Relaxed structures: MgZnO2

One point defect at a time was put into MgZnO2: O vacancy (next to 6 Mg); Zn vacancy. The perfect cell has 32 atoms. Its lattice was held, and the atoms relaxed.

MgZnO2 (R-3m), relaxed in PBE+U (our DFT code):
{"group": "R-3m", "cell": {"a": 3.039, "c": 29.729}, "sites": [["Mg", "6c", 0, 0, 0.3746], ["O", "3a", 0, 0, 0], ["O", "3b", 0, 0, 0.5], ["O", "6c", 0, 0, 0.252], ["Zn", "6c", 0, 0, 0.1243]]}

MgZnO2 (R-3m), relaxed in r2SCAN+D4 (our DFT code):
{"group": "R-3m", "cell": {"a": 2.989, "c": 29.25}, "sites": [["Mg", "6c", 0, 0, 0.3746], ["O", "3a", 0, 0, 0], ["O", "3b", 0, 0, 0.5], ["O", "6c", 0, 0, 0.2517], ["Zn", "6c", 0, 0, 0.1244]]}

A neutral O vacancy (next to 6 Mg) in MgZnO2 (R-3m), 32-atom cell, relaxed in r2SCAN (our DFT code):
{"group": "R-3m", "cell": {"a": 5.995, "c": 29.328}, "sites": [["Mg", "6c", 0, 0, 0.3745], ["Mg", "18h", 0.0021, 0.5011, 0.3751], ["O", "3b", 0, 0, 0.5], ["O", "6c", 0, 0, 0.2515], ["O", "9d", 0, 0.5, 0.5], ["O", "9e", 0, 0.5, 0], ["O", "18h", 0.0005, 0.5003, 0.2514], ["Zn", "6c", 0, 0, 0.1243], ["Zn", "18h", 0.0004, 0.5002, 0.1247]]}

A neutral O vacancy (next to 6 Mg) in MgZnO2 (R-3m), 32-atom cell, relaxed in PBEsol (VASP):
{"group": "R-3m", "cell": {"a": 6.005, "c": 29.347}, "sites": [["Mg", "6c", 0, 0, 0.3745], ["Mg", "18h", 0.0023, 0.5012, 0.3751], ["O", "3b", 0, 0, 0.5], ["O", "6c", 0, 0, 0.2516], ["O", "9d", 0, 0.5, 0.5], ["O", "9e", 0, 0.5, 0], ["O", "18h", 0.0003, 0.5002, 0.2516], ["Zn", "6c", 0, 0, 0.1243], ["Zn", "18h", 0.0004, 0.5002, 0.1246]]}

A neutral O vacancy (next to 6 Mg) in MgZnO2 (R-3m), 32-atom cell, relaxed in PBE+U (our DFT code):
{"group": "R-3m", "cell": {"a": 6.078, "c": 29.729}, "sites": [["Mg", "6c", 0, 0, 0.3744], ["Mg", "18h", 0.0027, 0.5013, 0.3751], ["O", "3b", 0, 0, 0.5], ["O", "6c", 0, 0, 0.2519], ["O", "9d", 0, 0.5, 0.5], ["O", "9e", 0, 0.5, 0], ["O", "18h", 0.0002, 0.5001, 0.2519], ["Zn", "6c", 0, 0, 0.1242], ["Zn", "18h", 0.0005, 0.5002, 0.1246]]}

A neutral O vacancy (next to 6 Mg) in MgZnO2 (R-3m), 32-atom cell, relaxed in r2SCAN+D4 (our DFT code):
{"group": "R-3m", "cell": {"a": 5.978, "c": 29.25}, "sites": [["Mg", "6c", 0, 0, 0.3745], ["Mg", "18h", 0.002, 0.501, 0.375], ["O", "3b", 0, 0, 0.5], ["O", "6c", 0, 0, 0.2515], ["O", "9d", 0, 0.5, 0.5], ["O", "9e", 0, 0.5, 0], ["O", "18h", 0.0005, 0.5002, 0.2515], ["Zn", "6c", 0, 0, 0.1243], ["Zn", "18h", 0.0004, 0.5002, 0.1246]]}

A neutral Zn vacancy in MgZnO2 (R-3m), 32-atom cell, spin-polarized, relaxed in r2SCAN (our DFT code):
{"group": "R3m", "cell": {"a": 5.995, "c": 29.328}, "sites": [["Mg", "3a", 0, 0, 0.3735], ["Mg", "3a", 0, 0, 0.6262], ["Mg", "9b", 0.167, 0.334, 0.9592], ["Mg", "9b", 0.1704, 0.3408, 0.7101], ["O", "3a", 0, 0, 0.0004], ["O", "3a", 0, 0, 0.2503], ["O", "3a", 0, 0, 0.5009], ["O", "3a", 0, 0, 0.7489], ["O", "9b", 0.0217, 0.5108, 0.5027], ["O", "9b", 0.1673, 0.3345, 0.3326], ["O", "9b", 0.1677, 0.3353, 0.5845], ["O", "9b", 0.175, 0.3499, 0.0811], ["Zn", "3a", 0, 0, 0.8772], ["Zn", "9b", 0.0043, 0.5022, 0.1227], ["Zn", "9b", 0.0064, 0.5032, 0.8732]]}

A neutral Zn vacancy in MgZnO2 (R-3m), 32-atom cell, spin-polarized, relaxed in PBEsol (VASP):
{"group": "R3m", "cell": {"a": 6.005, "c": 29.347}, "sites": [["Mg", "3a", 0, 0, 0.3736], ["Mg", "3a", 0, 0, 0.626], ["Mg", "9b", 0.1669, 0.3338, 0.9592], ["Mg", "9b", 0.1702, 0.3405, 0.7102], ["O", "3a", 0, 0, 0.0005], ["O", "3a", 0, 0, 0.2505], ["O", "3a", 0, 0, 0.501], ["O", "3a", 0, 0, 0.7487], ["O", "9b", 0.0203, 0.5102, 0.5023], ["O", "9b", 0.1671, 0.3342, 0.5846], ["O", "9b", 0.1673, 0.3345, 0.3327], ["O", "9b", 0.1749, 0.3498, 0.0812], ["Zn", "3a", 0, 0, 0.8771], ["Zn", "9b", 0.0036, 0.5018, 0.1229], ["Zn", "9b", 0.0071, 0.5036, 0.8731]]}

A neutral Zn vacancy in MgZnO2 (R-3m), 32-atom cell, spin-polarized, relaxed in PBE+U (our DFT code):
{"group": "R3m", "cell": {"a": 6.078, "c": 29.729}, "sites": [["Mg", "3a", 0, 0, 0.3727], ["Mg", "3a", 0, 0, 0.6259], ["Mg", "9b", 0.1669, 0.3338, 0.9589], ["Mg", "9b", 0.1694, 0.3387, 0.7097], ["O", "3a", 0, 0, 0.0006], ["O", "3a", 0, 0, 0.2513], ["O", "3a", 0, 0, 0.5004], ["O", "3a", 0, 0, 0.7482], ["O", "9b", 0.0191, 0.5096, 0.5025], ["O", "9b", 0.1669, 0.3337, 0.5857], ["O", "9b", 0.1672, 0.3344, 0.3327], ["O", "9b", 0.1742, 0.3484, 0.08], ["Zn", "3a", 0, 0, 0.8777], ["Zn", "9b", 0.0031, 0.5016, 0.1233], ["Zn", "9b", 0.0054, 0.5027, 0.8736]]}

A neutral Zn vacancy in MgZnO2 (R-3m), 32-atom cell, spin-polarized, relaxed in r2SCAN+D4 (our DFT code):
{"group": "R3m", "cell": {"a": 5.978, "c": 29.25}, "sites": [["Mg", "3a", 0, 0, 0.3736], ["Mg", "3a", 0, 0, 0.6261], ["Mg", "9b", 0.167, 0.334, 0.9592], ["Mg", "9b", 0.1704, 0.3408, 0.7102], ["O", "3a", 0, 0, 0.0004], ["O", "3a", 0, 0, 0.2504], ["O", "3a", 0, 0, 0.5009], ["O", "3a", 0, 0, 0.7489], ["O", "9b", 0.0212, 0.5106, 0.5025], ["O", "9b", 0.1673, 0.3345, 0.3326], ["O", "9b", 0.1676, 0.3352, 0.5845], ["O", "9b", 0.1748, 0.3496, 0.0811], ["Zn", "3a", 0, 0, 0.8772], ["Zn", "9b", 0.0042, 0.5021, 0.1227], ["Zn", "9b", 0.0066, 0.5033, 0.8732]]}
